Relaxed structures: Ti3Pd3Ge2Si

Films of Ti3Pd3Ge2Si with (10-10) faces were cut to different thicknesses. Each has the bulk's composition, and bare surfaces. Indices refer to the conventional cell of the ordered crystal (P-62m). The in-plane lattice was held at the bulk's, and all atoms relaxed.

The (10-10) surface of Ti3Pd3Ge2Si (P-62m), 5.7 Å film, relaxed in r2SCAN:
9
Lattice="3.6722 0 0 0 6.5626 0 0 0 17.6427" pbc="T T F"
Ti 0 4.767 6.768
Ge 1.836 0.013 6.867
Pd 1.836 2.509 7.337
Ti 0 0.46 8.821
Si 0 3.07 8.821
Pd 1.836 4.862 8.821
Pd 1.836 2.509 10.306
Ge 1.836 0.013 10.776
Ti 0 4.767 10.875

The (10-10) surface of Ti3Pd3Ge2Si (P-62m), 5.7 Å film, relaxed in PBEsol:
9
Lattice="3.644 0 0 0 6.5253 0 0 0 17.6427" pbc="T T F"
Ti 0 4.723 6.766
Ge 1.822 0.017 6.858
Pd 1.822 2.485 7.356
Ti 0 0.455 8.821
Si 0 3.072 8.821
Pd 1.822 4.859 8.821
Pd 1.822 2.485 10.287
Ge 1.822 0.017 10.785
Ti 0 4.723 10.876

The (10-10) surface of Ti3Pd3Ge2Si (P-62m), 11.3 Å film, relaxed in r2SCAN:
18
Lattice="3.6722 0 0 0 6.5626 0 0 0 23.2944" pbc="T T F"
Ti 0 4.827 6.725
Ge 1.836 0.037 6.815
Pd 1.836 2.487 7.395
Ti 0 0.532 8.714
Si 0 3.191 8.782
Pd 1.836 4.887 8.788
Pd 1.836 2.446 10.29
Ge 1.836 6.536 10.648
Ti 0 4.589 11.133
Ti 0 1.308 12.162
Ge 1.836 3.254 12.647
Pd 1.836 5.728 13.004
Pd 1.836 1.606 14.506
Si 0 6.473 14.512
Ti 0 3.814 14.581
Pd 1.836 5.768 15.899
Ge 1.836 3.318 16.479
Ti 0 1.545 16.569

The (10-10) surface of Ti3Pd3Ge2Si (P-62m), 11.3 Å film, relaxed in PBEsol:
18
Lattice="3.644 0 0 0 6.5253 0 0 0 23.2944" pbc="T T F"
Ti 0 4.762 6.723
Ge 1.822 0.026 6.83
Pd 1.822 2.461 7.422
Ti 0 0.53 8.741
Si 0 3.194 8.802
Pd 1.822 4.874 8.805
Pd 1.822 2.437 10.289
Ge 1.822 6.506 10.661
Ti 0 4.574 11.142
Ti 0 1.312 12.153
Ge 1.822 3.243 12.634
Pd 1.822 5.699 13.006
Pd 1.822 1.611 14.49
Si 0 6.456 14.492
Ti 0 3.793 14.553
Pd 1.822 5.724 15.873
Ge 1.822 3.289 16.464
Ti 0 1.499 16.571

The (10-10) surface of Ti3Pd3Ge2Si (P-62m), 17.0 Å film, relaxed in r2SCAN:
27
Lattice="3.6722 0 0 0 6.5626 0 0 0 28.9462" pbc="T T F"
Ti 0 4.844 6.704
Ge 1.836 0.052 6.801
Pd 1.836 2.499 7.377
Ti 0 0.545 8.707
Si 0 3.214 8.759
Pd 1.836 4.907 8.772
Pd 1.836 2.448 10.253
Ge 1.836 6.54 10.656
Ti 0 4.6 11.119
Ti 0 1.316 12.142
Ge 1.836 3.259 12.597
Pd 1.836 5.716 13.026
Pd 1.836 1.618 14.473
Ti 0 3.849 14.473
Si 0 6.53 14.473
Pd 1.836 5.716 15.92
Ge 1.836 3.259 16.349
Ti 0 1.316 16.804
Ti 0 4.6 17.828
Ge 1.836 6.54 18.29
Pd 1.836 2.448 18.693
Ti 0 0.545 20.239
Si 0 3.214 20.187
Pd 1.836 4.907 20.174
Pd 1.836 2.499 21.569
Ge 1.836 0.052 22.145
Ti 0 4.844 22.242

The (10-10) surface of Ti3Pd3Ge2Si (P-62m), 17.0 Å film, relaxed in PBEsol:
27
Lattice="3.644 0 0 0 6.5253 0 0 0 28.9462" pbc="T T F"
Ti 0 4.778 6.721
Ge 1.822 0.04 6.833
Pd 1.822 2.473 7.419
Ti 0 0.539 8.75
Si 0 3.209 8.797
Pd 1.822 4.889 8.805
Pd 1.822 2.437 10.272
Ge 1.822 6.508 10.681
Ti 0 4.581 11.143
Ti 0 1.318 12.15
Ge 1.822 3.245 12.606
Pd 1.822 5.689 13.038
Pd 1.822 1.615 14.473
Ti 0 3.827 14.473
Si 0 6.5 14.473
Pd 1.822 5.689 15.908
Ge 1.822 3.245 16.341
Ti 0 1.318 16.796
Ti 0 4.581 17.804
Ge 1.822 6.508 18.265
Pd 1.822 2.437 18.674
Si 0 3.209 20.15
Pd 1.822 4.889 20.141
Ti 0 0.539 20.196
Pd 1.822 2.473 21.528
Ge 1.822 0.04 22.113
Ti 0 4.778 22.226

The (10-10) surface of Ti3Pd3Ge2Si (P-62m), 22.6 Å film, relaxed in r2SCAN:
36
Lattice="3.6722 0 0 0 6.5626 0 0 0 34.5979" pbc="T T F"
Ti 0 4.852 6.688
Ge 1.836 0.059 6.786
Pd 1.836 2.507 7.362
Ti 0 0.553 8.692
Si 0 3.222 8.743
Pd 1.836 4.915 8.757
Pd 1.836 2.456 10.237
Ge 1.836 6.548 10.641
Ti 0 4.606 11.102
Ti 0 1.325 12.126
Ge 1.836 3.267 12.582
Pd 1.836 5.724 13.011
Pd 1.836 1.629 14.458
Ti 0 3.853 14.463
Si 0 6.541 14.454
Pd 1.836 5.711 15.886
Ge 1.836 3.256 16.355
Ti 0 1.321 16.788
Ti 0 4.602 17.81
Ge 1.836 6.537 18.243
Pd 1.836 2.43 18.712
Ti 0 0.572 20.135
Si 0 3.259 20.144
Pd 1.836 4.911 20.139
Pd 1.836 2.442 21.587
Ge 1.836 6.548 22.016
Ti 0 4.606 22.472
Ti 0 1.325 23.496
Ge 1.836 3.267 23.957
Pd 1.836 5.737 24.361
Pd 1.836 1.634 25.841
Ti 0 3.834 25.906
Si 0 6.504 25.855
Pd 1.836 5.788 27.236
Ge 1.836 3.34 27.812
Ti 0 1.57 27.91

The (10-10) surface of Ti3Pd3Ge2Si (P-62m), 22.6 Å film, relaxed in PBEsol:
36
Lattice="3.644 0 0 0 6.5253 0 0 0 34.5979" pbc="T T F"
Ti 0 4.784 6.722
Ge 1.822 0.046 6.834
Pd 1.822 2.479 7.42
Ti 0 0.545 8.752
Si 0 3.215 8.798
Pd 1.822 4.895 8.806
Pd 1.822 2.443 10.273
Ge 1.822 6.514 10.682
Ti 0 4.585 11.143
Ti 0 1.326 12.151
Ge 1.822 3.252 12.608
Pd 1.822 5.695 13.038
Pd 1.822 1.624 14.476
Ti 0 3.83 14.479
Si 0 6.508 14.471
Pd 1.822 5.685 15.893
Ge 1.822 3.244 16.359
Ti 0 1.322 16.795
Ti 0 4.585 17.802
Ge 1.822 6.507 18.238
Pd 1.822 2.422 18.705
Ti 0 0.568 20.119
Si 0 3.245 20.127
Pd 1.822 4.886 20.122
Pd 1.822 2.432 21.56
Ge 1.822 6.514 21.99
Ti 0 4.588 22.447
Ti 0 1.323 23.455
Ge 1.822 3.252 23.916
Pd 1.822 5.706 24.325
Pd 1.822 1.632 25.792
Ti 0 3.808 25.846
Si 0 6.477 25.8
Pd 1.822 5.741 27.178
Ge 1.822 3.308 27.763
Ti 0 1.521 27.876
